Relaxed structures: Sn3In

One point defect at a time was put into Sn3In: Sn vacancy; In vacancy; C interstitial. The perfect cell has 32 atoms. Its lattice was held, and the atoms relaxed.

A neutral Sn vacancy in Sn3In (Pm-3m), 32-atom cell, relaxed in PBE (VASP):
{"group": "P4/mmm", "cell": {"a": 9.627, "c": 9.627}, "sites": [["In", "4j", 0.2422, 0.2422, 0], ["In", "4k", 0.2502, 0.2502, 0.5], ["Sn", "1b", 0, 0, 0.5], ["Sn", "1c", 0.5, 0.5, 0], ["Sn", "1d", 0.5, 0.5, 0.5], ["Sn", "2e", 0, 0.5, 0.5], ["Sn", "2f", 0, 0.5, 0], ["Sn", "8s", 0, 0.2455, 0.2489], ["Sn", "8t", 0.2494, 0.5, 0.2458]]}

A neutral In vacancy in Sn3In (Pm-3m), 32-atom cell, relaxed in PBE (VASP):
{"group": "Pm-3m", "cell": {"a": 9.627}, "sites": [["In", "1b", 0.5, 0.5, 0.5], ["In", "3c", 0, 0.5, 0.5], ["In", "3d", 0, 0, 0.5], ["Sn", "12i", 0, 0.2467, 0.2467], ["Sn", "12j", 0.2472, 0.2472, 0.5]]}

A neutral C interstitial in Sn3In (Pm-3m), 32-atom cell, relaxed in PBE (VASP):
{"group": "P4mm", "cell": {"a": 9.627, "c": 9.627}, "sites": [["C", "1a", 0, 0, 0.1969], ["In", "1a", 0, 0, 0.523], ["In", "1a", 0, 0, 0.9609], ["In", "1b", 0.5, 0.5, 0.0034], ["In", "1b", 0.5, 0.5, 0.5197], ["In", "2c", 0, 0.5, 0.0187], ["In", "2c", 0, 0.5, 0.5005], ["Sn", "4d", 0.2446, 0.2446, 0.4896], ["Sn", "4d", 0.2519, 0.2519, 0.9969], ["Sn", "4e", 0, 0.24, 0.2516], ["Sn", "4e", 0, 0.2617, 0.751], ["Sn", "4f", 0.2445, 0.5, 0.7601], ["Sn", "4f", 0.2591, 0.5, 0.2574]]}
